Crystal record: W2FePt9 (P4/mmm)

W2FePt9 was derived from Cr2FePt9 (P4/mmm) by replacing Cr by W.

How was it computed?
Structure relaxed by r2SCAN in a DFT program. Relaxed separately: the hybrid HSE06 and PBEsol.

Computing times, on virtual CPUs of a shared AMD EPYC server
Method | k-points | One run
r2SCAN | 9×9×3 | 3 min on 1 CPU
PBEsol | 9×9×3 | 1.8 min on 1 CPU
r2SCAN+rVV10 | 9×9×3 | 1.7 min on 4 CPUs
HSE06 | 9×9×3 | 70 s on 16 CPUs
HSE12 | 9×9×3 | 77 s on 16 CPUs
PBEsol+DMFT (w2dynamics) | 10×10×4 | not given
One run is the wall time to compute the 12-atom cell from scratch, at fixed geometry with those k-points, plus any analysis of its bands, orbitals and charges, which differs between methods. DMFT's k-points and times are for primitive cells, which can have fewer atoms, and one run covers its bands and all the iterations of its loop.

HSE06 tends to make a metal's bands too wide and its moments too large, so a GGA is often nearer to measurement. Bulk W2FePt9 was computed with parallel spins. At its relaxed geometry under PBEsol, the lower of two antiparallel starts ends within 15 meV per magnetic atom, so the true order is left open.

Where are the atoms?
The crystal is tetragonal (P4/mmm). Its primitive cell in JSON:
{"lattice_angstrom": [[3.9369, 0.0, 0.0], [0.0, 3.9369, 0.0], [0.0, 0.0, 11.7208]], "species": ["W", "W", "Fe", "Pt", "Pt", "Pt", "Pt", "Pt", "Pt", "Pt", "Pt", "Pt"], "fractional": [[0.0, 0.0, 0.3263], [0.0, 0.0, 0.6737], [0.0, 0.0, 0.0], [0.5, 0.5, 0.0], [0.0, 0.5, 0.5], [0.5, 0.0, 0.5], [0.5, 0.5, 0.334], [0.5, 0.5, 0.666], [0.0, 0.5, 0.1674], [0.0, 0.5, 0.8326], [0.5, 0.0, 0.1674], [0.5, 0.0, 0.8326]]}

What does the calculation predict?
Property | r2SCAN | HSE06 | PBEsol
Formation energy (eV/atom) | −0.179 | −0.262 | −0.160
Spin moment per atom (μB) | 0.17 | 0.16 | 0.21
Volume per atom (Å³) | 15.14 | 15.06 | 14.87
Bulk modulus (GPa) | 273 | n/a | 284

It has no band gap in r2SCAN, and the states at the Fermi level are mainly Pt d and W d. It has none in HSE06 or HSE12 either. Dynamical mean-field theory (PBEsol+DMFT in w2dynamics; U = 6.6 eV and J = 0.82 eV on Fe d) describes the paramagnet at 600 K. Such results depend on U and J. The paramagnet is a metal whose carriers scatter off the localised d electrons of Fe, so no mass enhancement is given. It has unscreened d moments of up to 2.8 μB.

What is known of its stability?
At 0 K, PBEsol finds no imaginary vibration at the zone centre.